Monoclinic Ag3Cu9Sn4 from first principles

The starting structure is that of Cu3Sn (Pmmn), with 1/4 of the Cu replaced by Ag in one ordered arrangement.

We optimised the atoms and lattice with plane-wave PBE in VASP, keeping the symmetry. For comparison we relaxed it with the machine-learned potential SevenNet-l3i5.

Computing times, on virtual CPUs of a shared server
Method | k-points | One run
PBE (VASP) | 5×7×3 | not given
r2SCAN+D3(BJ) (GPAW) | 5×7×3 | 5.2 min on 8 CPUs
SevenNet-l3i5 | n/a | under 1 s on 1 CPU
One run is the wall time to compute the 16-atom cell from scratch, at fixed geometry with those k-points, plus any analysis of its bands, orbitals and charges, which differs between methods.

The density of states is a broadened average over interpolated bands, and can be 20% or more from the value at the Fermi level itself.

The crystal is monoclinic (Pm). Its primitive cell in extended XYZ format, in Å:
16
Lattice="-0.0891 0 -5.7697 0 -4.4499 0 -9.9029 0 -0.032" pbc="T T T"
Cu -1.584 -2.225 -0.038
Cu -4.293 -2.225 -4.47
Cu -0.686 0 -1.411
Cu -4.245 -2.225 -1.372
Cu -6.531 -2.225 -5.784
Cu -5.906 0 -4.434
Cu -5.785 0 -1.374
Cu -9.165 -2.225 -1.478
Cu -8.291 0 -2.853
Ag -0.901 0 -4.323
Ag -3.622 0 -2.955
Ag -9.072 -2.225 -4.329
Sn -1.744 -2.225 -2.755
Sn -3.306 0 -0.067
Sn -6.554 -2.225 -2.872
Sn -8.161 0 -0.127

At 0 K, SevenNet-l3i5 finds no imaginary vibration in a supercell of 64 atoms. In PBE it is unstable against its elements.

Property | PBE | SevenNet-l3i5
Formation energy (eV/atom) | 0.036 | 0.028
Volume per atom (Å³) | 15.89 | 15.72
Bulk modulus (GPa) | n/a | 98
Density of states within 0.4 eV of E_F (states/eV per atom) | 0.25 | n/a

It has no band gap in PBE. With 7×9×4 k-points in place of 5×7×3, PBE gives a density of states within 0.4 eV of E_F of 0.27 states/eV per atom.